Relaxed structures: Ti2CoCu

In Ti2CoCu, one Ti atom in 16 (next to 2 Co, 4 Cu and 8 Ti) was replaced by Sc or Nb. All runs used one cell of 32 atoms, in which the atoms and the lattice relaxed.

Sc substituting for Ti (next to 2 Co, 4 Cu and 8 Ti) in Ti2CoCu (P4mm), 1 in 16, spin-polarized, relaxed in r2SCAN:
{"group": "I4mm", "cell": {"a": 8.688, "c": 11.891}, "sites": [["Co", "2a", 0, 0, 0.064], ["Co", "2a", 0, 0, 0.5601], ["Co", "4b", 0, 0.5, 0.0613], ["Co", "8c", 0.2496, 0.2496, 0.06], ["Cu", "8d", 0, 0.2495, 0.9453], ["Cu", "8d", 0, 0.256, 0.4477], ["Sc", "2a", 0, 0, 0.326], ["Ti", "2a", 0, 0, 0.8238], ["Ti", "4b", 0, 0.5, 0.3218], ["Ti", "8c", 0.2476, 0.2476, 0.8219], ["Ti", "8d", 0, 0.2484, 0.6726], ["Ti", "8d", 0, 0.2588, 0.1674]]}

Sc substituting for Ti (next to 2 Co, 4 Cu and 8 Ti) in Ti2CoCu (P4mm), 1 in 16, spin-polarized, relaxed in PBEsol:
{"group": "I4mm", "cell": {"a": 8.606, "c": 11.643}, "sites": [["Co", "2a", 0, 0, 0.062], ["Co", "2a", 0, 0, 0.5649], ["Co", "4b", 0, 0.5, 0.0646], ["Co", "8c", 0.2493, 0.2493, 0.563], ["Cu", "8d", 0, 0.251, 0.9437], ["Cu", "8d", 0, 0.257, 0.4458], ["Sc", "2a", 0, 0, 0.3266], ["Ti", "2a", 0, 0, 0.8236], ["Ti", "4b", 0, 0.5, 0.3205], ["Ti", "8c", 0.248, 0.248, 0.8221], ["Ti", "8d", 0, 0.249, 0.6717], ["Ti", "8d", 0, 0.255, 0.1669]]}

Nb substituting for Ti (next to 2 Co, 4 Cu and 8 Ti) in Ti2CoCu (P4mm), 1 in 16, spin-polarized, relaxed in r2SCAN:
{"group": "I4mm", "cell": {"a": 8.624, "c": 11.946}, "sites": [["Co", "2a", 0, 0, 0.0587], ["Co", "2a", 0, 0, 0.5607], ["Co", "4b", 0, 0.5, 0.0609], ["Co", "8c", 0.2499, 0.2499, 0.5601], ["Cu", "8d", 0, 0.2503, 0.9455], ["Cu", "8d", 0, 0.2533, 0.4487], ["Nb", "2a", 0, 0, 0.3213], ["Ti", "2a", 0, 0, 0.8218], ["Ti", "4b", 0, 0.5, 0.3211], ["Ti", "8c", 0.2495, 0.2495, 0.3213], ["Ti", "8d", 0, 0.2496, 0.6725], ["Ti", "8d", 0, 0.2509, 0.1701]]}

Nb substituting for Ti (next to 2 Co, 4 Cu and 8 Ti) in Ti2CoCu (P4mm), 1 in 16, spin-polarized, relaxed in PBEsol:
{"group": "I4mm", "cell": {"a": 8.561, "c": 11.663}, "sites": [["Co", "2a", 0, 0, 0.0597], ["Co", "2a", 0, 0, 0.5609], ["Co", "4b", 0, 0.5, 0.0649], ["Co", "8c", 0.2495, 0.2495, 0.0626], ["Cu", "8d", 0, 0.2521, 0.9438], ["Cu", "8d", 0, 0.255, 0.4465], ["Nb", "2a", 0, 0, 0.3229], ["Ti", "2a", 0, 0, 0.8232], ["Ti", "4b", 0, 0.5, 0.3205], ["Ti", "8c", 0.2496, 0.2496, 0.3218], ["Ti", "8d", 0, 0.2491, 0.6714], ["Ti", "8d", 0, 0.2501, 0.1696]]}
